Relaxed structures: AlP

Biaxial strain was applied to AlP in the (0001) plane. Positive strain is tensile. The atoms and the rest of the lattice relaxed, so that the only stress is the imposed one.

AlP (P63mc), -1% biaxial strain in the (0001) plane, relaxed in r2SCAN (VASP):
{"group": "P6_3mc", "cell": {"a": 3.823, "c": 6.376}, "sites": [["Al", "2b", "1/3", "2/3", 0.0012], ["P", "2b", "1/3", "2/3", 0.3736]]}

AlP (P63mc), -1% biaxial strain in the (0001) plane, relaxed in LDA (ABINIT):
{"group": "P6_3mc", "cell": {"a": 3.791, "c": 6.324}, "sites": [["Al", "2b", "1/3", "2/3", 0.0013], ["P", "2b", "1/3", "2/3", 0.3735]]}

AlP (P63mc), +1% biaxial strain in the (0001) plane, relaxed in r2SCAN (VASP):
{"group": "P6_3mc", "cell": {"a": 3.901, "c": 6.317}, "sites": [["Al", "2b", "1/3", "2/3", 0.999], ["P", "2b", "1/3", "2/3", 0.3758]]}

AlP (P63mc), +1% biaxial strain in the (0001) plane, relaxed in LDA (ABINIT):
{"group": "P6_3mc", "cell": {"a": 3.868, "c": 6.259}, "sites": [["Al", "2b", "1/3", "2/3", 0.9989], ["P", "2b", "1/3", "2/3", 0.3759]]}

AlP (P63mc), +2% biaxial strain in the (0001) plane, relaxed in r2SCAN (VASP):
{"group": "P6_3mc", "cell": {"a": 3.939, "c": 6.289}, "sites": [["Al", "2b", "1/3", "2/3", 0.998], ["P", "2b", "1/3", "2/3", 0.3768]]}

AlP (P63mc), +2% biaxial strain in the (0001) plane, relaxed in LDA (ABINIT):
{"group": "P6_3mc", "cell": {"a": 3.906, "c": 6.228}, "sites": [["Al", "2b", "1/3", "2/3", 0.9977], ["P", "2b", "1/3", "2/3", 0.3771]]}

AlP (P63mc), +2% biaxial strain in the (0001) plane, other dimensions held, relaxed in r2SCAN (VASP):
{"group": "P6_3mc", "cell": {"a": 3.939, "c": 6.346}, "sites": [["Al", "2b", "1/3", "2/3", 0.9987], ["P", "2b", "1/3", "2/3", 0.3761]]}

AlP (P63mc), +2% biaxial strain in the (0001) plane, other dimensions held, relaxed in LDA (ABINIT):
{"group": "P6_3mc", "cell": {"a": 3.906, "c": 6.291}, "sites": [["Al", "2b", "1/3", "2/3", 0.9986], ["P", "2b", "1/3", "2/3", 0.3762]]}
